Relaxed structures: FeAl2

In FeAl2, one Fe atom in 8 was replaced by Cu, Zn or Ru. All runs used one cell of 24 atoms, in which the atoms and the lattice relaxed.

FeAl2 (P4/mmm), spin-polarized, relaxed in PBEsol (our DFT code):
{"group": "P4/mmm", "cell": {"a": 4.138, "c": 2.611}, "sites": [["Al", "2e", 0, 0.5, 0.5], ["Fe", "1a", 0, 0, 0]]}

FeAl2 (P4/mmm), spin-polarized, relaxed in r2SCAN (VASP) (doubtful):
{"group": "P4/mmm", "cell": {"a": 4.21, "c": 2.589}, "sites": [["Al", "2e", 0, 0.5, 0.5], ["Fe", "1a", 0, 0, 0]]}

FeAl2 (P4/mmm), spin-polarized, relaxed in HSE06 (our DFT code) (doubtful):
{"group": "P4/mmm", "cell": {"a": 4.299, "c": 2.622}, "sites": [["Al", "2e", 0, 0.5, 0.5], ["Fe", "1a", 0, 0, 0]]}

Cu substituting for Fe in FeAl2 (P4/mmm), 1 in 8, spin-polarized, relaxed in PBEsol (our DFT code):
{"group": "I4/mmm", "cell": {"a": 8.256, "c": 10.537}, "sites": [["Al", "16n", 0, 0.2462, 0.3752], ["Al", "16n", 0, 0.2545, 0.1282], ["Cu", "2a", 0, 0, 0], ["Fe", "2b", 0, 0, 0.5], ["Fe", "4c", 0, 0.5, 0], ["Fe", "4d", 0, 0.5, 0.25], ["Fe", "4e", 0, 0, 0.241]]}

Cu substituting for Fe in FeAl2 (P4/mmm), 1 in 8, spin-polarized, relaxed in r2SCAN (VASP) (doubtful):
{"group": "I4/mmm", "cell": {"a": 8.409, "c": 10.406}, "sites": [["Al", "16n", 0, 0.2501, 0.3747], ["Al", "16n", 0, 0.2517, 0.1279], ["Cu", "2a", 0, 0, 0], ["Fe", "2b", 0, 0, 0.5], ["Fe", "4c", 0, 0.5, 0], ["Fe", "4d", 0, 0.5, 0.25], ["Fe", "4e", 0, 0, 0.2521]]}

Zn substituting for Fe in FeAl2 (P4/mmm), 1 in 8, spin-polarized, relaxed in PBEsol (our DFT code):
{"group": "I4/mmm", "cell": {"a": 8.289, "c": 10.569}, "sites": [["Al", "16n", 0, 0.2457, 0.3753], ["Al", "16n", 0, 0.2601, 0.1299], ["Fe", "2b", 0, 0, 0.5], ["Fe", "4c", 0, 0.5, 0], ["Fe", "4d", 0, 0.5, 0.25], ["Fe", "4e", 0, 0, 0.2353], ["Zn", "2a", 0, 0, 0]]}

Ru substituting for Fe in FeAl2 (P4/mmm), 1 in 8, spin-polarized, relaxed in PBEsol (our DFT code):
{"group": "I4/mmm", "cell": {"a": 8.317, "c": 10.53}, "sites": [["Al", "16n", 0, 0.2514, 0.1279], ["Al", "16n", 0, 0.2521, 0.3758], ["Fe", "2b", 0, 0, 0.5], ["Fe", "4c", 0, 0.5, 0], ["Fe", "4d", 0, 0.5, 0.25], ["Fe", "4e", 0, 0, 0.2608], ["Ru", "2a", 0, 0, 0]]}

Ru substituting for Fe in FeAl2 (P4/mmm), 1 in 8, spin-polarized, relaxed in r2SCAN (VASP) (doubtful):
{"group": "I4/mmm", "cell": {"a": 8.45, "c": 10.451}, "sites": [["Al", "16n", 0, 0.2513, 0.3758], ["Al", "16n", 0, 0.2516, 0.1271], ["Fe", "2b", 0, 0, 0.5], ["Fe", "4c", 0, 0.5, 0], ["Fe", "4d", 0, 0.5, 0.25], ["Fe", "4e", 0, 0, 0.2592], ["Ru", "2a", 0, 0, 0]]}

Ru substituting for Fe in FeAl2 (P4/mmm), 1 in 8, spin-polarized, relaxed in HSE06 (our DFT code) (doubtful):
{"group": "I4/mmm", "cell": {"a": 8.604, "c": 10.556}, "sites": [["Al", "16n", 0, 0.2485, 0.1252], ["Al", "16n", 0, 0.2512, 0.3754], ["Fe", "2b", 0, 0, 0.5], ["Fe", "4c", 0, 0.5, 0], ["Fe", "4d", 0, 0.5, 0.25], ["Fe", "4e", 0, 0, 0.2614], ["Ru", "2a", 0, 0, 0]]}
